Relaxed structures: CdTe

Hydrostatic pressure was applied to CdTe. The atoms and the lattice relaxed at each pressure.

CdTe (F-43m), at 1 GPa, relaxed in PBE (GPAW):
{"group": "F-43m", "cell": {"a": 6.541}, "sites": [["Cd", "4a", 0, 0, 0], ["Te", "4c", 0.25, 0.25, 0.25]]}

CdTe (F-43m), at 1 GPa, relaxed in r2SCAN+rVV10 (VASP):
{"group": "F-43m", "cell": {"a": 6.481}, "sites": [["Cd", "4a", 0, 0, 0], ["Te", "4c", 0.25, 0.25, 0.25]]}

CdTe (F-43m), at 2 GPa, relaxed in PBE (GPAW):
{"group": "F-43m", "cell": {"a": 6.49}, "sites": [["Cd", "4a", 0, 0, 0], ["Te", "4c", 0.25, 0.25, 0.25]]}

CdTe (F-43m), at 2 GPa, relaxed in r2SCAN+rVV10 (VASP):
{"group": "F-43m", "cell": {"a": 6.437}, "sites": [["Cd", "4a", 0, 0, 0], ["Te", "4c", 0.25, 0.25, 0.25]]}

CdTe (F-43m), at 4 GPa, relaxed in PBE (GPAW):
{"group": "F-43m", "cell": {"a": 6.403}, "sites": [["Cd", "4a", 0, 0, 0], ["Te", "4c", 0.25, 0.25, 0.25]]}

CdTe (F-43m), at 4 GPa, relaxed in r2SCAN+rVV10 (VASP):
{"group": "F-43m", "cell": {"a": 6.361}, "sites": [["Cd", "4a", 0, 0, 0], ["Te", "4c", 0.25, 0.25, 0.25]]}
